Relaxed structures: TiPN3

One point defect at a time was put into TiPN3: N vacancy (next to 2 P); H interstitial; Li interstitial. The perfect cell has 30 atoms. Its lattice was held, and the atoms relaxed.

TiPN3 (Amm2), relaxed in PBEsol (VASP):
{"group": "Amm2", "cell": {"a": 2.814, "b": 5.317, "c": 8.502}, "sites": [["N", "2a", 0, 0, 0.1868], ["N", "4e", 0.5, 0.2447, 0.4727], ["P", "2b", 0.5, 0, 0.0746], ["Ti", "2a", 0, 0, 0.4212]]}

A neutral N vacancy (next to 2 P) in TiPN3 (Amm2), 30-atom cell, relaxed in PBEsol (VASP):
{"group": "C2", "cell": {"a": 12.447, "b": 8.502, "c": 7.742, "beta": 111.33}, "sites": [["N", "2b", 0, 0.6833, 0.5], ["N", "4c", 0.0024, 0.4584, 0.7527], ["N", "4c", 0.0026, 0.9982, 0.2591], ["N", "4c", 0.1576, 0.6831, 0.3271], ["N", "4c", 0.162, 0.4558, 0.0851], ["N", "4c", 0.166, 0.9897, 0.0874], ["N", "4c", 0.1672, 0.969, 0.5802], ["N", "4c", 0.1697, 0.4708, 0.587], ["N", "4c", 0.1833, 0.1884, 0.8307], ["P", "4c", 0.0804, 0.5687, 0.4152], ["P", "4c", 0.0894, 0.0982, 0.9118], ["P", "4c", 0.2418, 0.568, 0.2518], ["Ti", "2a", 0, 0.3877, 0], ["Ti", "2b", 0, 0.927, 0.5], ["Ti", "4c", 0.1646, 0.9239, 0.329], ["Ti", "4c", 0.1688, 0.4197, 0.8355]]}

A neutral H interstitial in TiPN3 (Amm2), 30-atom cell, relaxed in PBEsol (VASP):
31
Lattice="5.627 -2.6585 4.251 -5.627 2.6585 4.251 -5.627 -5.3169 0" pbc="T T T"
N -2.858 -5.444 1.623
N -2.873 -0.131 1.617
N -0.044 -0.115 1.622
H -1.452 -3.39 2.867
Ti -2.915 -5.44 3.599
Ti 0.017 -5.438 3.59
Ti -5.676 -0.057 3.608
Ti -2.88 -0.046 3.603
Ti -0.069 -0.027 3.601
N -1.45 -3.884 3.773
N -7.082 -4.011 3.947
N -4.256 -4.093 4.023
N 1.36 -4.099 4.013
N -4.273 1.24 4.027
N -4.262 -1.375 4.078
N 1.358 -1.399 4.052
N -1.453 -6.546 4.246
N -7.076 -1.302 4.185
N -1.452 -1.284 4.156
P 1.357 -2.766 4.904
P -9.894 -2.746 4.918
P -7.077 -2.737 4.913
P -4.26 -2.749 4.903
P -1.45 -2.676 4.926
P 4.171 -2.707 4.929
N -5.666 -2.797 5.868
N -2.836 -2.829 5.852
N -0.062 -2.833 5.852
Ti -2.826 -2.701 7.85
N -1.451 -1.322 8.197
N -4.26 -4.05 8.301

A neutral Li interstitial in TiPN3 (Amm2), 30-atom cell, relaxed in PBEsol (VASP):
31
Lattice="5.627 -2.6585 4.251 -5.627 2.6585 4.251 -5.627 -5.3169 0" pbc="T T T"
N -5.615 -5.271 1.575
N -2.774 -5.271 1.572
N -2.787 0.1 1.575
Li -4.202 -2.587 2.125
Ti -5.617 -5.265 3.544
Ti -2.796 -5.264 3.546
Ti -0.004 -5.246 3.531
Ti -5.607 0.088 3.546
Ti -2.784 0.089 3.545
N -4.191 -3.888 3.862
N -4.211 -1.289 3.858
N -1.361 -6.556 3.991
N -7.006 -3.937 3.981
N -1.37 -3.944 3.989
N -7.033 -1.232 3.986
N -1.395 -1.24 3.977
N 1.433 -1.237 4.004
N -4.207 1.375 4.009
N 1.422 -4.007 4.155
P -7.008 -2.589 4.847
P -4.201 -2.587 4.822
P -1.393 -2.586 4.847
P -9.824 -2.599 4.882
P 1.422 -2.576 4.883
P 4.24 -2.587 4.863
N -5.584 -2.585 5.784
N -2.818 -2.586 5.784
N -0.001 -2.558 5.824
Ti -2.772 -2.589 7.782
N -1.414 -1.279 8.246
N -4.197 -3.832 8.397
